Fe2Co2Al (R-3m)

The starting structure is a calculated one from the Alexandria database (agm005912056).

VASP relaxed the cell in r2SCAN, with PBE PAW potentials (Al, Fe, Co), a 450 eV cutoff, Gaussian smearing of 0.1 eV. That geometry also served for TM (VASP). A copy was also relaxed with PBEsol (GPAW) and the machine-learned potential MACE-MPA-0.

Computing times, on virtual CPUs of a shared Intel Xeon server
Method | k-points | One run
r2SCAN (VASP) | 11×11×11 | not given
r2SCAN (GPAW) | 11×11×11 | 7.3 min on 8 CPUs
PBEsol (GPAW) | 11×11×11 | 2.1 min on 8 CPUs
TM (VASP) | 11×11×11 | not given
MACE-MPA-0 | n/a | under 1 s on 1 CPU
PBEsol+DMFT (w2dynamics) | 10×10×10 | not given
One run is the wall time to compute the 5-atom cell from scratch, at fixed geometry with those k-points, plus any analysis of its bands, orbitals and charges, which differs between methods. DMFT's k-points and times are for primitive cells, which can have fewer atoms, and one run covers its bands and all the iterations of its loop.

r2SCAN tends to overstate a metal's moments. TM is Tao and Mo's meta-GGA, which comes from an expansion of the density matrix. The density of states is a broadened average over interpolated bands, and can be 20% or more from the value at the Fermi level itself. Bulk Fe2Co2Al was computed with parallel spins. At its relaxed geometry under PBEsol, the lower of two antiparallel starts ends about 115 meV per magnetic atom higher, and no other order was tried.

The crystal is trigonal, R-3m (No. 166, hexagonal axes), with a = 4.004 Å, c = 12.517 Å. Its sites are Al 3a (0, 0, 0); Fe 6c (0, 0, 0.2071); Co 6c (0, 0, 0.4030).

Property | Method and value
Formation energy (eV/atom) | r2SCAN gives −0.301, PBEsol gives −0.236, MACE-MPA-0 gives −0.246
Spin moment per atom (μB) | r2SCAN gives 1.69, PBEsol gives 1.49, TM gives 1.58
Volume per atom (Å³) | r2SCAN gives 11.59, PBEsol gives 11.25, MACE-MPA-0 gives 11.74
Bulk modulus (GPa) | MACE-MPA-0 gives 205
Density of states at E_F (states/eV per atom) | r2SCAN gives 0.43, PBEsol gives 0.57, TM gives 0.53

It has no band gap in r2SCAN, and the states at the Fermi level are mainly Co d and Fe d. The force field EAM disagrees on the bulk modulus, giving 152 GPa. Dynamical mean-field theory (PBEsol+DMFT in w2dynamics; U = 7.3 eV and J = 0.88 eV on Co d; U = 6.6 eV and J = 0.82 eV on Fe d) describes the paramagnet at 600 K. Such results depend on U and J. The paramagnet is a bad metal, in which d electrons of Fe scatter too strongly to form quasiparticles, so it has no mass enhancement. It has unscreened d moments of up to 2.2 μB.

At 0 K, MACE-MPA-0 finds no imaginary vibration in a supercell of 40 atoms.